Relaxed structures: IrSnO4

Films of IrSnO4 with (100) faces were cut to different thicknesses. Each has the bulk's composition, and bare surfaces. Indices refer to the conventional cell of the ordered crystal (Cmmm). On the tetragonal axes of the simpler crystal in which Sn and Ir aren't told apart, (100) is of the type {110}. The in-plane lattice was held at the bulk's, and all atoms relaxed.

The (100) surface of IrSnO4 (Cmmm), 6.6 Å film, spin-polarized, relaxed in PBE (VASP):
12
Lattice="6.6619 0 0 0 3.2309 0 0 0 18.9369" pbc="T T F"
O 3.331 1.615 6.45
Sn 3.331 0 7.621
O 1.19 0 7.795
O 5.472 0 7.795
Ir 0 1.615 7.925
O 3.331 1.615 9.083
O 0 1.615 9.854
Ir 3.331 1.615 11.012
O 2.141 0 11.142
O 4.521 0 11.142
Sn 0 0 11.315
O 0 1.615 12.486

The (100) surface of IrSnO4 (Cmmm), 10.0 Å film, spin-polarized, relaxed in PBE (VASP):
18
Lattice="6.6619 0 0 0 3.2309 0 0 0 22.2558" pbc="T T F"
O 3.331 1.615 6.487
Sn 3.331 0 7.673
O 1.177 0 7.752
O 5.485 0 7.752
Ir 0 1.615 7.852
O 3.331 1.615 9.149
O 0 1.615 9.823
Sn 0 0 11.128
O 2.102 0 11.128
O 4.56 0 11.128
Ir 3.331 1.615 11.128
O 0 1.615 12.433
O 3.331 1.615 13.107
Ir 0 1.615 14.404
O 1.177 0 14.504
O 5.485 0 14.504
Sn 3.331 0 14.583
O 3.331 1.615 15.769

The (100) surface of IrSnO4 (Cmmm), 13.3 Å film, spin-polarized, relaxed in PBE (VASP):
24
Lattice="6.6619 0 0 0 3.2309 0 0 0 25.5747" pbc="T T F"
O 3.331 1.615 6.462
Sn 3.331 0 7.647
O 1.179 0 7.771
O 5.483 0 7.771
Ir 0 1.615 7.878
O 3.331 1.615 9.11
O 0 1.615 9.83
O 2.109 0 11.107
O 4.553 0 11.107
Ir 3.331 1.615 11.068
Sn 0 0 11.176
O 0 1.615 12.449
O 3.331 1.615 13.126
Sn 3.331 0 14.399
O 1.222 0 14.467
O 5.44 0 14.467
Ir 0 1.615 14.506
O 3.331 1.615 15.745
O 0 1.615 16.464
Ir 3.331 1.615 17.697
O 2.152 0 17.804
O 4.51 0 17.804
Sn 0 0 17.927
O 0 1.615 19.113
